Relaxed structures: TaNb2Mo5

One point defect at a time was put into TaNb2Mo5: Mo-on-Nb antisite; Mo vacancy (next to 2 Mo, 4 Nb and 2 Ta); H interstitial. The perfect cell has 32 atoms. Its lattice was held, and the atoms relaxed.

TaNb2Mo5 (I4/mmm), relaxed in r2SCAN:
{"group": "I4/mmm", "cell": {"a": 4.527, "c": 12.809}, "sites": [["Mo", "2b", 0, 0, 0.5], ["Mo", "8g", 0, 0.5, 0.1237], ["Nb", "4e", 0, 0, 0.2491], ["Ta", "2a", 0, 0, 0]]}

TaNb2Mo5 (I4/mmm), relaxed in PBEsol:
{"group": "I4/mmm", "cell": {"a": 4.494, "c": 12.718}, "sites": [["Mo", "2b", 0, 0, 0.5], ["Mo", "8g", 0, 0.5, 0.1239], ["Nb", "4e", 0, 0, 0.2494], ["Ta", "2a", 0, 0, 0]]}

TaNb2Mo5 (I4/mmm), relaxed in r2SCAN+D3(BJ)-ATM:
{"group": "I4/mmm", "cell": {"a": 4.516, "c": 12.775}, "sites": [["Mo", "2b", 0, 0, 0.5], ["Mo", "8g", 0, 0.5, 0.1237], ["Nb", "4e", 0, 0, 0.2491], ["Ta", "2a", 0, 0, 0]]}

A neutral Mo-on-Nb antisite in TaNb2Mo5 (I4/mmm), 32-atom cell, relaxed in r2SCAN:
{"group": "I4mm", "cell": {"a": 6.402, "c": 25.618}, "sites": [["Mo", "2a", 0, 0, 0.5004], ["Mo", "2a", 0, 0, 0.6255], ["Mo", "2a", 0, 0, 0.9999], ["Mo", "4b", 0, 0.5, 0.2498], ["Mo", "8c", 0.2485, 0.2485, 0.5625], ["Mo", "8c", 0.2486, 0.2486, 0.6875], ["Mo", "8c", 0.2499, 0.2499, 0.9384], ["Mo", "8c", 0.2499, 0.2499, 0.3116], ["Nb", "2a", 0, 0, 0.1254], ["Nb", "2a", 0, 0, 0.3747], ["Nb", "2a", 0, 0, 0.8743], ["Nb", "4b", 0, 0.5, 0.1246], ["Nb", "4b", 0, 0.5, 0.3755], ["Ta", "2a", 0, 0, 0.2499], ["Ta", "2a", 0, 0, 0.7496], ["Ta", "4b", 0, 0.5, 0.0003]]}

A neutral Mo-on-Nb antisite in TaNb2Mo5 (I4/mmm), 32-atom cell, relaxed in PBEsol:
{"group": "I4mm", "cell": {"a": 6.356, "c": 25.437}, "sites": [["Mo", "2a", 0, 0, 0.5004], ["Mo", "2a", 0, 0, 0.6254], ["Mo", "2a", 0, 0, 0.9999], ["Mo", "4b", 0, 0.5, 0.2498], ["Mo", "8c", 0.2487, 0.2487, 0.5625], ["Mo", "8c", 0.2487, 0.2487, 0.6875], ["Mo", "8c", 0.2499, 0.2499, 0.9383], ["Mo", "8c", 0.25, 0.25, 0.3117], ["Nb", "2a", 0, 0, 0.1253], ["Nb", "2a", 0, 0, 0.3748], ["Nb", "2a", 0, 0, 0.8745], ["Nb", "4b", 0, 0.5, 0.1247], ["Nb", "4b", 0, 0.5, 0.3753], ["Ta", "2a", 0, 0, 0.2499], ["Ta", "2a", 0, 0, 0.7496], ["Ta", "4b", 0, 0.5, 0.0003]]}

A neutral Mo-on-Nb antisite in TaNb2Mo5 (I4/mmm), 32-atom cell, relaxed in r2SCAN+D3(BJ)-ATM:
{"group": "I4mm", "cell": {"a": 6.386, "c": 25.55}, "sites": [["Mo", "2a", 0, 0, 0.5004], ["Mo", "2a", 0, 0, 0.6255], ["Mo", "2a", 0, 0, 0.9999], ["Mo", "4b", 0, 0.5, 0.2498], ["Mo", "8c", 0.2485, 0.2485, 0.5625], ["Mo", "8c", 0.2486, 0.2486, 0.6875], ["Mo", "8c", 0.2499, 0.2499, 0.9384], ["Mo", "8c", 0.2499, 0.2499, 0.3116], ["Nb", "2a", 0, 0, 0.1254], ["Nb", "2a", 0, 0, 0.3747], ["Nb", "2a", 0, 0, 0.8743], ["Nb", "4b", 0, 0.5, 0.1246], ["Nb", "4b", 0, 0.5, 0.3755], ["Ta", "2a", 0, 0, 0.2499], ["Ta", "2a", 0, 0, 0.7496], ["Ta", "4b", 0, 0.5, 0.0003]]}

A neutral Mo vacancy (next to 2 Mo, 4 Nb and 2 Ta) in TaNb2Mo5 (I4/mmm), 32-atom cell, relaxed in r2SCAN:
31
Lattice="4.5272 4.5272 0 4.5272 -4.5272 0 0 4.5272 -12.8092" pbc="T T T"
Mo 4.527 2.264 -11.226
Mo 2.264 4.527 -11.231
Mo 6.791 4.527 -11.216
Mo 4.527 6.791 -11.226
Nb 4.527 0 -9.617
Nb 2.264 2.26 -9.575
Nb 6.791 2.267 -9.575
Nb 4.527 4.527 -9.617
Mo 4.527 2.264 -7.974
Mo 2.264 4.527 -7.97
Mo 6.791 4.527 -7.969
Mo 4.527 6.791 -7.974
Mo 4.571 0 -6.423
Ta 2.264 2.197 -6.362
Ta 6.791 2.33 -6.362
Mo 4.483 4.527 -6.423
Mo 4.527 -2.264 -4.824
Mo 6.791 0 -4.821
Mo 4.527 2.264 -4.824
Nb 4.486 0 -3.227
Nb 2.264 2.269 -3.223
Nb 6.791 2.258 -3.223
Nb 4.568 4.527 -3.227
Mo 4.527 -2.264 -1.604
Mo 2.264 0 -1.572
Mo 6.791 0 -1.596
Mo 4.527 2.264 -1.604
Mo 6.791 -2.261 0.001
Ta 4.527 0 -0.013
Mo 6.791 2.261 0.001
Ta 4.527 4.527 -0.013

A neutral Mo vacancy (next to 2 Mo, 4 Nb and 2 Ta) in TaNb2Mo5 (I4/mmm), 32-atom cell, relaxed in PBEsol:
31
Lattice="4.4945 4.4945 0 4.4945 -4.4945 0 0 4.4945 -12.7184" pbc="T T T"
Mo 4.494 2.247 -11.144
Mo 2.247 4.494 -11.148
Mo 6.742 4.494 -11.135
Mo 4.494 6.742 -11.144
Nb 4.495 0 -9.546
Nb 2.247 2.244 -9.512
Nb 6.742 2.25 -9.512
Nb 4.494 4.494 -9.546
Mo 4.494 2.247 -7.92
Mo 2.247 4.494 -7.913
Mo 6.742 4.494 -7.917
Mo 4.494 6.742 -7.92
Mo 4.535 0 -6.376
Mo 4.454 4.494 -6.376
Ta 2.247 2.181 -6.317
Ta 6.742 2.313 -6.317
Mo 4.494 -2.247 -4.786
Mo 6.742 0 -4.784
Mo 4.494 2.247 -4.786
Nb 4.455 0 -3.208
Nb 6.742 2.244 -3.197
Nb 2.247 2.251 -3.197
Nb 4.534 4.494 -3.208
Mo 4.494 -2.247 -1.594
Mo 2.247 0 -1.564
Mo 6.742 0 -1.591
Mo 4.494 2.247 -1.594
Mo 6.742 -2.245 0.001
Ta 4.494 0 -0.013
Mo 6.742 2.245 0.001
Ta 4.495 4.494 -0.013

A neutral Mo vacancy (next to 2 Mo, 4 Nb and 2 Ta) in TaNb2Mo5 (I4/mmm), 32-atom cell, relaxed in r2SCAN+D3(BJ)-ATM:
31
Lattice="4.5156 4.5156 0 4.5156 -4.5156 0 0 4.5156 -12.7749" pbc="T T T"
Mo 4.516 2.258 -11.195
Mo 2.258 4.516 -11.201
Mo 6.773 4.516 -11.185
Mo 4.516 6.773 -11.195
Nb 4.516 0 -9.591
Nb 4.515 4.516 -9.591
Nb 2.258 2.255 -9.55
Nb 6.773 2.261 -9.55
Mo 4.516 2.258 -7.953
Mo 4.516 6.773 -7.953
Mo 2.258 4.516 -7.949
Mo 6.773 4.516 -7.947
Mo 4.558 0 -6.405
Mo 4.474 4.516 -6.405
Ta 2.258 2.19 -6.344
Ta 6.773 2.326 -6.344
Mo 4.516 -2.258 -4.81
Mo 6.773 0 -4.807
Mo 4.516 2.258 -4.81
Nb 4.473 0 -3.22
Nb 2.258 2.262 -3.215
Nb 6.773 2.254 -3.215
Nb 4.558 4.516 -3.22
Mo 4.516 -2.258 -1.6
Mo 2.258 0 -1.57
Mo 6.773 0 -1.592
Mo 4.516 2.258 -1.6
Mo 6.773 -2.255 0.001
Ta 4.515 0 -0.013
Mo 6.773 2.255 0.001
Ta 4.516 4.516 -0.013

A neutral H interstitial in TaNb2Mo5 (I4/mmm), 32-atom cell, relaxed in r2SCAN:
{"group": "C2", "cell": {"a": 26.406, "b": 6.402, "c": 6.402, "beta": 104.03}, "sites": [["H", "2b", 0, 0.2219, 0.5], ["Mo", "4c", 0.0633, 0.1267, 0.0632], ["Mo", "4c", 0.0635, 0.6269, 0.5634], ["Mo", "4c", 0.0635, 0.628, 0.0636], ["Mo", "4c", 0.0657, 0.1227, 0.5652], ["Mo", "4c", 0.1253, 0.3756, 0.8758], ["Mo", "4c", 0.1255, 0.8749, 0.3752], ["Mo", "4c", 0.1869, 0.6251, 0.187], ["Mo", "4c", 0.187, 0.1252, 0.1871], ["Mo", "4c", 0.1871, 0.6248, 0.6871], ["Mo", "4c", 0.1872, 0.1248, 0.6873], ["Nb", "4c", 0.0004, 0.3815, 0.245], ["Nb", "4c", 0.0005, 0.876, 0.7518], ["Nb", "4c", 0.2495, 0.375, 0.4995], ["Nb", "4c", 0.2497, 0.8751, 0.9996], ["Ta", "4c", 0.1252, 0.3758, 0.375], ["Ta", "4c", 0.1255, 0.8747, 0.8764]]}

A neutral H interstitial in TaNb2Mo5 (I4/mmm), 32-atom cell, relaxed in PBEsol:
{"group": "C2", "cell": {"a": 26.219, "b": 6.356, "c": 6.356, "beta": 104.03}, "sites": [["H", "2b", 0, 0.2223, 0.5], ["Mo", "4c", 0.0633, 0.1267, 0.0631], ["Mo", "4c", 0.0634, 0.6267, 0.5633], ["Mo", "4c", 0.0635, 0.6282, 0.0636], ["Mo", "4c", 0.0658, 0.1223, 0.5653], ["Mo", "4c", 0.1253, 0.3756, 0.8758], ["Mo", "4c", 0.1256, 0.8747, 0.3751], ["Mo", "4c", 0.1871, 0.6251, 0.1871], ["Mo", "4c", 0.1871, 0.1252, 0.1873], ["Mo", "4c", 0.1872, 0.6248, 0.6872], ["Mo", "4c", 0.1873, 0.1248, 0.6874], ["Nb", "4c", 0.0003, 0.3817, 0.2447], ["Nb", "4c", 0.0004, 0.8763, 0.7515], ["Nb", "4c", 0.2496, 0.375, 0.4996], ["Nb", "4c", 0.2498, 0.8751, 0.9997], ["Ta", "4c", 0.1253, 0.3758, 0.3749], ["Ta", "4c", 0.1256, 0.8745, 0.8765]]}

A neutral H interstitial in TaNb2Mo5 (I4/mmm), 32-atom cell, relaxed in r2SCAN+D3(BJ)-ATM:
{"group": "C2", "cell": {"a": 26.336, "b": 6.386, "c": 6.386, "beta": 104.03}, "sites": [["H", "2b", 0, 0.222, 0.5], ["Mo", "4c", 0.0633, 0.1267, 0.0631], ["Mo", "4c", 0.0635, 0.6268, 0.5634], ["Mo", "4c", 0.0635, 0.628, 0.0636], ["Mo", "4c", 0.0657, 0.1227, 0.5652], ["Mo", "4c", 0.1253, 0.3756, 0.8758], ["Mo", "4c", 0.1256, 0.8748, 0.3752], ["Mo", "4c", 0.187, 0.6251, 0.187], ["Mo", "4c", 0.187, 0.1252, 0.1872], ["Mo", "4c", 0.1871, 0.6248, 0.6871], ["Mo", "4c", 0.1872, 0.1248, 0.6873], ["Nb", "4c", 0.0004, 0.3816, 0.245], ["Nb", "4c", 0.0005, 0.876, 0.7517], ["Nb", "4c", 0.2495, 0.375, 0.4995], ["Nb", "4c", 0.2497, 0.8751, 0.9996], ["Ta", "4c", 0.1252, 0.3758, 0.3749], ["Ta", "4c", 0.1255, 0.8746, 0.8764]]}
